Relaxed structures: HfZr3Se6Te2

Biaxial strain was applied to HfZr3Se6Te2 in the (0001) plane. Positive strain is tensile. The atoms and the rest of the lattice relaxed, so that the only stress is the imposed one.

HfZr3Se6Te2 (P3m1), -1.5% biaxial strain in the (0001) plane, relaxed in r2SCAN+D3(BJ):
{"group": "P3m1", "cell": {"a": 3.766, "c": 25.557}, "sites": [["Hf", "1a", 0, 0, 0.2529], ["Se", "1b", "1/3", "2/3", 0.0552], ["Se", "1b", "1/3", "2/3", 0.3119], ["Se", "1b", "1/3", "2/3", 0.5716], ["Se", "1b", "1/3", "2/3", 0.8132], ["Se", "1c", "2/3", "1/3", 0.6898], ["Se", "1c", "2/3", "1/3", 0.9318], ["Te", "1c", "2/3", "1/3", 0.1797], ["Te", "1c", "2/3", "1/3", 0.4372], ["Zr", "1a", 0, 0, 0.5119], ["Zr", "1a", 0, 0, 0.7516], ["Zr", "1a", 0, 0, 0.9933]]}

HfZr3Se6Te2 (P3m1), -1.5% biaxial strain in the (0001) plane, relaxed in rVV10:
{"group": "P3m1", "cell": {"a": 3.802, "c": 25.621}, "sites": [["Hf", "1a", 0, 0, 0.2528], ["Se", "1b", "1/3", "2/3", 0.0562], ["Se", "1b", "1/3", "2/3", 0.313], ["Se", "1b", "1/3", "2/3", 0.5728], ["Se", "1b", "1/3", "2/3", 0.8143], ["Se", "1c", "2/3", "1/3", 0.6889], ["Se", "1c", "2/3", "1/3", 0.9306], ["Te", "1c", "2/3", "1/3", 0.1783], ["Te", "1c", "2/3", "1/3", 0.436], ["Zr", "1a", 0, 0, 0.5121], ["Zr", "1a", 0, 0, 0.7517], ["Zr", "1a", 0, 0, 0.9932]]}

HfZr3Se6Te2 (P3m1), -1.5% biaxial strain in the (0001) plane, relaxed in HSE06+D3(BJ):
{"group": "P3m1", "cell": {"a": 3.698, "c": 24.533}, "sites": [["Hf", "1a", 0, 0, 0.2528], ["Se", "1b", "1/3", "2/3", 0.0591], ["Se", "1b", "1/3", "2/3", 0.3154], ["Se", "1b", "1/3", "2/3", 0.5739], ["Se", "1b", "1/3", "2/3", 0.8162], ["Se", "1c", "2/3", "1/3", 0.6868], ["Se", "1c", "2/3", "1/3", 0.9295], ["Te", "1c", "2/3", "1/3", 0.1763], ["Te", "1c", "2/3", "1/3", 0.4334], ["Zr", "1a", 0, 0, 0.511], ["Zr", "1a", 0, 0, 0.7516], ["Zr", "1a", 0, 0, 0.9941]]}

HfZr3Se6Te2 (P3m1), -0.75% biaxial strain in the (0001) plane, relaxed in r2SCAN+D3(BJ):
{"group": "P3m1", "cell": {"a": 3.795, "c": 25.474}, "sites": [["Hf", "1a", 0, 0, 0.2529], ["Se", "1b", "1/3", "2/3", 0.0549], ["Se", "1b", "1/3", "2/3", 0.3116], ["Se", "1b", "1/3", "2/3", 0.5712], ["Se", "1b", "1/3", "2/3", 0.8129], ["Se", "1c", "2/3", "1/3", 0.6901], ["Se", "1c", "2/3", "1/3", 0.9321], ["Te", "1c", "2/3", "1/3", 0.1799], ["Te", "1c", "2/3", "1/3", 0.4374], ["Zr", "1a", 0, 0, 0.5119], ["Zr", "1a", 0, 0, 0.7516], ["Zr", "1a", 0, 0, 0.9933]]}

HfZr3Se6Te2 (P3m1), -0.75% biaxial strain in the (0001) plane, relaxed in rVV10:
{"group": "P3m1", "cell": {"a": 3.831, "c": 25.514}, "sites": [["Hf", "1a", 0, 0, 0.2529], ["Se", "1b", "1/3", "2/3", 0.056], ["Se", "1b", "1/3", "2/3", 0.3127], ["Se", "1b", "1/3", "2/3", 0.5724], ["Se", "1b", "1/3", "2/3", 0.8141], ["Se", "1c", "2/3", "1/3", 0.6891], ["Se", "1c", "2/3", "1/3", 0.9309], ["Te", "1c", "2/3", "1/3", 0.1786], ["Te", "1c", "2/3", "1/3", 0.4363], ["Zr", "1a", 0, 0, 0.5121], ["Zr", "1a", 0, 0, 0.7517], ["Zr", "1a", 0, 0, 0.9933]]}

HfZr3Se6Te2 (P3m1), -0.75% biaxial strain in the (0001) plane, relaxed in HSE06+D3(BJ):
{"group": "P3m1", "cell": {"a": 3.726, "c": 24.462}, "sites": [["Hf", "1a", 0, 0, 0.2528], ["Se", "1b", "1/3", "2/3", 0.0587], ["Se", "1b", "1/3", "2/3", 0.3151], ["Se", "1b", "1/3", "2/3", 0.5736], ["Se", "1b", "1/3", "2/3", 0.8159], ["Se", "1c", "2/3", "1/3", 0.6871], ["Se", "1c", "2/3", "1/3", 0.9298], ["Te", "1c", "2/3", "1/3", 0.1765], ["Te", "1c", "2/3", "1/3", 0.4337], ["Zr", "1a", 0, 0, 0.5111], ["Zr", "1a", 0, 0, 0.7516], ["Zr", "1a", 0, 0, 0.9941]]}

HfZr3Se6Te2 (P3m1), +0.75% biaxial strain in the (0001) plane, relaxed in r2SCAN+D3(BJ):
{"group": "P3m1", "cell": {"a": 3.852, "c": 25.287}, "sites": [["Hf", "1a", 0, 0, 0.253], ["Se", "1b", "1/3", "2/3", 0.0545], ["Se", "1b", "1/3", "2/3", 0.311], ["Se", "1b", "1/3", "2/3", 0.5705], ["Se", "1b", "1/3", "2/3", 0.8123], ["Se", "1c", "2/3", "1/3", 0.6907], ["Se", "1c", "2/3", "1/3", 0.9328], ["Te", "1c", "2/3", "1/3", 0.1805], ["Te", "1c", "2/3", "1/3", 0.4377], ["Zr", "1a", 0, 0, 0.5118], ["Zr", "1a", 0, 0, 0.7516], ["Zr", "1a", 0, 0, 0.9935]]}

HfZr3Se6Te2 (P3m1), +0.75% biaxial strain in the (0001) plane, relaxed in rVV10:
{"group": "P3m1", "cell": {"a": 3.889, "c": 25.306}, "sites": [["Hf", "1a", 0, 0, 0.2529], ["Se", "1b", "1/3", "2/3", 0.0555], ["Se", "1b", "1/3", "2/3", 0.3122], ["Se", "1b", "1/3", "2/3", 0.5717], ["Se", "1b", "1/3", "2/3", 0.8136], ["Se", "1c", "2/3", "1/3", 0.6897], ["Se", "1c", "2/3", "1/3", 0.9315], ["Te", "1c", "2/3", "1/3", 0.1789], ["Te", "1c", "2/3", "1/3", 0.4367], ["Zr", "1a", 0, 0, 0.5121], ["Zr", "1a", 0, 0, 0.7518], ["Zr", "1a", 0, 0, 0.9933]]}

HfZr3Se6Te2 (P3m1), +0.75% biaxial strain in the (0001) plane, relaxed in HSE06+D3(BJ):
{"group": "P3m1", "cell": {"a": 3.783, "c": 24.292}, "sites": [["Hf", "1a", 0, 0, 0.2529], ["Se", "1b", "1/3", "2/3", 0.0582], ["Se", "1b", "1/3", "2/3", 0.3147], ["Se", "1b", "1/3", "2/3", 0.5727], ["Se", "1b", "1/3", "2/3", 0.8153], ["Se", "1c", "2/3", "1/3", 0.6877], ["Se", "1c", "2/3", "1/3", 0.9305], ["Te", "1c", "2/3", "1/3", 0.1772], ["Te", "1c", "2/3", "1/3", 0.434], ["Zr", "1a", 0, 0, 0.5109], ["Zr", "1a", 0, 0, 0.7516], ["Zr", "1a", 0, 0, 0.9942]]}

HfZr3Se6Te2 (P3m1), +1.5% biaxial strain in the (0001) plane, relaxed in r2SCAN+D3(BJ):
{"group": "P3m1", "cell": {"a": 3.881, "c": 25.189}, "sites": [["Hf", "1a", 0, 0, 0.2531], ["Se", "1b", "1/3", "2/3", 0.0542], ["Se", "1b", "1/3", "2/3", 0.3108], ["Se", "1b", "1/3", "2/3", 0.5701], ["Se", "1b", "1/3", "2/3", 0.812], ["Se", "1c", "2/3", "1/3", 0.691], ["Se", "1c", "2/3", "1/3", 0.9331], ["Te", "1c", "2/3", "1/3", 0.1808], ["Te", "1c", "2/3", "1/3", 0.438], ["Zr", "1a", 0, 0, 0.5118], ["Zr", "1a", 0, 0, 0.7516], ["Zr", "1a", 0, 0, 0.9935]]}

HfZr3Se6Te2 (P3m1), +1.5% biaxial strain in the (0001) plane, relaxed in rVV10:
{"group": "P3m1", "cell": {"a": 3.918, "c": 25.195}, "sites": [["Hf", "1a", 0, 0, 0.253], ["Se", "1b", "1/3", "2/3", 0.0553], ["Se", "1b", "1/3", "2/3", 0.3119], ["Se", "1b", "1/3", "2/3", 0.5714], ["Se", "1b", "1/3", "2/3", 0.8134], ["Se", "1c", "2/3", "1/3", 0.69], ["Se", "1c", "2/3", "1/3", 0.9318], ["Te", "1c", "2/3", "1/3", 0.1792], ["Te", "1c", "2/3", "1/3", 0.4368], ["Zr", "1a", 0, 0, 0.5121], ["Zr", "1a", 0, 0, 0.7518], ["Zr", "1a", 0, 0, 0.9934]]}

HfZr3Se6Te2 (P3m1), +1.5% biaxial strain in the (0001) plane, relaxed in HSE06+D3(BJ):
{"group": "P3m1", "cell": {"a": 3.811, "c": 24.206}, "sites": [["Hf", "1a", 0, 0, 0.253], ["Se", "1b", "1/3", "2/3", 0.0579], ["Se", "1b", "1/3", "2/3", 0.3144], ["Se", "1b", "1/3", "2/3", 0.5724], ["Se", "1b", "1/3", "2/3", 0.815], ["Se", "1c", "2/3", "1/3", 0.688], ["Se", "1c", "2/3", "1/3", 0.9308], ["Te", "1c", "2/3", "1/3", 0.1775], ["Te", "1c", "2/3", "1/3", 0.4343], ["Zr", "1a", 0, 0, 0.5109], ["Zr", "1a", 0, 0, 0.7515], ["Zr", "1a", 0, 0, 0.9942]]}

HfZr3Se6Te2 (P3m1), +1.5% biaxial strain in the (0001) plane, other dimensions held, relaxed in r2SCAN+D3(BJ):
{"group": "P3m1", "cell": {"a": 3.881, "c": 25.383}, "sites": [["Hf", "1a", 0, 0, 0.253], ["Se", "1b", "1/3", "2/3", 0.0538], ["Se", "1b", "1/3", "2/3", 0.3104], ["Se", "1b", "1/3", "2/3", 0.5697], ["Se", "1b", "1/3", "2/3", 0.8116], ["Se", "1c", "2/3", "1/3", 0.6914], ["Se", "1c", "2/3", "1/3", 0.9335], ["Te", "1c", "2/3", "1/3", 0.1812], ["Te", "1c", "2/3", "1/3", 0.4384], ["Zr", "1a", 0, 0, 0.5118], ["Zr", "1a", 0, 0, 0.7516], ["Zr", "1a", 0, 0, 0.9935]]}

HfZr3Se6Te2 (P3m1), +1.5% biaxial strain in the (0001) plane, other dimensions held, relaxed in rVV10:
{"group": "P3m1", "cell": {"a": 3.918, "c": 25.41}, "sites": [["Hf", "1a", 0, 0, 0.253], ["Se", "1b", "1/3", "2/3", 0.0549], ["Se", "1b", "1/3", "2/3", 0.3115], ["Se", "1b", "1/3", "2/3", 0.571], ["Se", "1b", "1/3", "2/3", 0.8129], ["Se", "1c", "2/3", "1/3", 0.6904], ["Se", "1c", "2/3", "1/3", 0.9322], ["Te", "1c", "2/3", "1/3", 0.1796], ["Te", "1c", "2/3", "1/3", 0.4373], ["Zr", "1a", 0, 0, 0.5121], ["Zr", "1a", 0, 0, 0.7518], ["Zr", "1a", 0, 0, 0.9934]]}

HfZr3Se6Te2 (P3m1), +1.5% biaxial strain in the (0001) plane, other dimensions held, relaxed in HSE06+D3(BJ):
{"group": "P3m1", "cell": {"a": 3.811, "c": 24.389}, "sites": [["Hf", "1a", 0, 0, 0.253], ["Se", "1b", "1/3", "2/3", 0.0576], ["Se", "1b", "1/3", "2/3", 0.314], ["Se", "1b", "1/3", "2/3", 0.5719], ["Se", "1b", "1/3", "2/3", 0.8146], ["Se", "1c", "2/3", "1/3", 0.6883], ["Se", "1c", "2/3", "1/3", 0.9313], ["Te", "1c", "2/3", "1/3", 0.178], ["Te", "1c", "2/3", "1/3", 0.4346], ["Zr", "1a", 0, 0, 0.5109], ["Zr", "1a", 0, 0, 0.7515], ["Zr", "1a", 0, 0, 0.9943]]}
